Relaxed structures: AuCu3

One point defect at a time was put into AuCu3: Cu vacancy (next to 2 Au and 10 Cu); Au-on-Cu antisite (next to 4 Au and 8 Cu); Au vacancy. The perfect cell has 32 atoms. Its lattice was held, and the atoms relaxed.

A neutral Cu vacancy (next to 2 Au and 10 Cu) in AuCu3 (Pmmm), 32-atom cell, relaxed in r2SCAN:
{"group": "Fmmm", "cell": {"a": 10.917, "b": 10.931, "c": 14.007}, "sites": [["Au", "8d", 0.25, 0, 0.25], ["Au", "8e", 0.25, 0.25, 0], ["Au", "8f", 0.25, 0.25, 0.25], ["Au", "8g", 0.2469, 0, 0], ["Cu", "4b", 0, 0, 0.5], ["Cu", "8c", 0, 0.25, 0.25], ["Cu", "8h", 0, 0.2477, 0.5], ["Cu", "8i", 0, 0, 0.2493], ["Cu", "32p", 0.1122, 0.1238, 0.1233], ["Cu", "32p", 0.1135, 0.1247, 0.3752]]}

A neutral Cu vacancy (next to 2 Au and 10 Cu) in AuCu3 (Pmmm), 32-atom cell, relaxed in PBEsol:
{"group": "Fmmm", "cell": {"a": 10.831, "b": 10.86, "c": 13.971}, "sites": [["Au", "8d", 0.25, 0, 0.25], ["Au", "8e", 0.25, 0.25, 0], ["Au", "8f", 0.25, 0.25, 0.25], ["Au", "8g", 0.2473, 0, 0], ["Cu", "4b", 0, 0, 0.5], ["Cu", "8c", 0, 0.25, 0.25], ["Cu", "8h", 0, 0.248, 0.5], ["Cu", "8i", 0, 0, 0.2495], ["Cu", "32p", 0.1129, 0.1236, 0.1233], ["Cu", "32p", 0.1143, 0.1248, 0.3752]]}

A neutral Au-on-Cu antisite (next to 4 Au and 8 Cu) in AuCu3 (Pmmm), 32-atom cell, relaxed in r2SCAN:
{"group": "Fmm2", "cell": {"a": 10.931, "b": 14.007, "c": 10.917}, "sites": [["Au", "4a", 0, 0, 0.3584], ["Au", "16e", 0.125, 0.126, 0.999], ["Au", "16e", 0.1264, 0.1291, 0.5045], ["Cu", "4a", 0, 0, 0.1262], ["Cu", "4a", 0, 0, 0.6369], ["Cu", "4a", 0, 0, 0.8639], ["Cu", "8b", 0.25, 0.25, 0.1379], ["Cu", "8b", 0.25, 0.25, 0.3633], ["Cu", "8c", 0, 0.2487, 0.1386], ["Cu", "8c", 0, 0.2493, 0.3631], ["Cu", "8d", 0.2477, 0, 0.8644], ["Cu", "8d", 0.2488, 0, 0.636], ["Cu", "16e", 0.1242, 0.125, 0.7509], ["Cu", "16e", 0.13, 0.1274, 0.2475]]}

A neutral Au-on-Cu antisite (next to 4 Au and 8 Cu) in AuCu3 (Pmmm), 32-atom cell, relaxed in PBEsol:
{"group": "Fmm2", "cell": {"a": 10.86, "b": 13.971, "c": 10.831}, "sites": [["Au", "4a", 0, 0, 0.3597], ["Au", "16e", 0.125, 0.1262, 0.9991], ["Au", "16e", 0.1264, 0.1291, 0.5042], ["Cu", "4a", 0, 0, 0.1261], ["Cu", "4a", 0, 0, 0.6359], ["Cu", "4a", 0, 0, 0.8646], ["Cu", "8b", 0.25, 0.25, 0.1373], ["Cu", "8b", 0.25, 0.25, 0.3639], ["Cu", "8c", 0, 0.2488, 0.1379], ["Cu", "8c", 0, 0.2492, 0.3637], ["Cu", "8d", 0.2479, 0, 0.8653], ["Cu", "8d", 0.249, 0, 0.6352], ["Cu", "16e", 0.1242, 0.1249, 0.7509], ["Cu", "16e", 0.1297, 0.1272, 0.2476]]}

A neutral Au vacancy in AuCu3 (Pmmm), 32-atom cell, relaxed in r2SCAN:
{"group": "Fmmm", "cell": {"a": 10.917, "b": 10.931, "c": 14.007}, "sites": [["Au", "4a", 0, 0, 0], ["Au", "8c", 0, 0.25, 0.25], ["Au", "8h", 0, 0.2383, 0.5], ["Au", "8i", 0, 0, 0.25], ["Cu", "8d", 0.25, 0, 0.25], ["Cu", "8e", 0.25, 0.25, 0], ["Cu", "8f", 0.25, 0.25, 0.25], ["Cu", "8g", 0.2492, 0, 0.5], ["Cu", "32p", 0.1347, 0.121, 0.3772], ["Cu", "32p", 0.1364, 0.1262, 0.1236]]}

A neutral Au vacancy in AuCu3 (Pmmm), 32-atom cell, relaxed in PBEsol:
{"group": "Fmmm", "cell": {"a": 10.831, "b": 10.86, "c": 13.971}, "sites": [["Au", "4a", 0, 0, 0], ["Au", "8c", 0, 0.25, 0.25], ["Au", "8h", 0, 0.2397, 0.5], ["Au", "8i", 0, 0, 0.249], ["Cu", "8d", 0.25, 0, 0.25], ["Cu", "8e", 0.25, 0.25, 0], ["Cu", "8f", 0.25, 0.25, 0.25], ["Cu", "8g", 0.2487, 0, 0.5], ["Cu", "32p", 0.1332, 0.1208, 0.3772], ["Cu", "32p", 0.1362, 0.1263, 0.1235]]}
